Relaxed structures: SiGe

Biaxial strain was applied to SiGe in the (100) plane. Positive strain is tensile. Indices refer to the conventional cell of the ordered crystal (C2/m). On the cubic axes of the simpler crystal in which Si and Ge aren't told apart, (100) is of the type {110}. The atoms and the rest of the lattice relaxed, so that the only stress is the imposed one.

SiGe (C2/m), -1.5% biaxial strain in the (100) plane, relaxed in PBE (GPAW):
{"group": "C2/m", "cell": {"a": 13.199, "b": 3.91, "c": 11.052, "beta": 114.71}, "sites": [["Ge", "4i", 0.0824, 0.5, 0.1078], ["Ge", "4i", 0.2468, 0, 0.932], ["Ge", "4i", 0.2492, 0.5, 0.5658], ["Si", "4i", 0.0794, 0, 0.7241], ["Si", "4i", 0.0803, 0.5, 0.6031], ["Si", "4i", 0.0812, 0, 0.2325]]}

SiGe (C2/m), -0.75% biaxial strain in the (100) plane, relaxed in PBE (GPAW):
{"group": "C2/m", "cell": {"a": 13.176, "b": 3.94, "c": 11.136, "beta": 114.96}, "sites": [["Ge", "4i", 0.0823, 0.5, 0.1082], ["Ge", "4i", 0.2468, 0, 0.9324], ["Ge", "4i", 0.2492, 0.5, 0.5653], ["Si", "4i", 0.0793, 0, 0.7237], ["Si", "4i", 0.0803, 0.5, 0.6035], ["Si", "4i", 0.0811, 0, 0.2321]]}

SiGe (C2/m), +0.75% biaxial strain in the (100) plane, relaxed in PBE (GPAW):
{"group": "C2/m", "cell": {"a": 13.14, "b": 3.999, "c": 11.304, "beta": 115.45}, "sites": [["Ge", "4i", 0.0822, 0.5, 0.109], ["Ge", "4i", 0.2469, 0, 0.9331], ["Ge", "4i", 0.2492, 0.5, 0.5646], ["Si", "4i", 0.0793, 0, 0.723], ["Si", "4i", 0.0802, 0.5, 0.604], ["Si", "4i", 0.081, 0, 0.2315]]}

SiGe (C2/m), +1.5% biaxial strain in the (100) plane, relaxed in PBE (GPAW):
{"group": "C2/m", "cell": {"a": 13.127, "b": 4.029, "c": 11.388, "beta": 115.68}, "sites": [["Ge", "4i", 0.0821, 0.5, 0.1093], ["Ge", "4i", 0.2469, 0, 0.9334], ["Ge", "4i", 0.2492, 0.5, 0.5643], ["Si", "4i", 0.0792, 0, 0.7227], ["Si", "4i", 0.0801, 0.5, 0.6042], ["Si", "4i", 0.0809, 0, 0.2312]]}

SiGe (C2/m), +1.5% biaxial strain in the (100) plane, other dimensions held, relaxed in PBE (GPAW):
{"group": "C2/m", "cell": {"a": 13.195, "b": 4.029, "c": 11.388, "beta": 115.54}, "sites": [["Ge", "4i", 0.0822, 0.5, 0.1091], ["Ge", "4i", 0.2469, 0, 0.9332], ["Ge", "4i", 0.2492, 0.5, 0.5645], ["Si", "4i", 0.0792, 0, 0.7229], ["Si", "4i", 0.0801, 0.5, 0.6041], ["Si", "4i", 0.0809, 0, 0.2314]]}
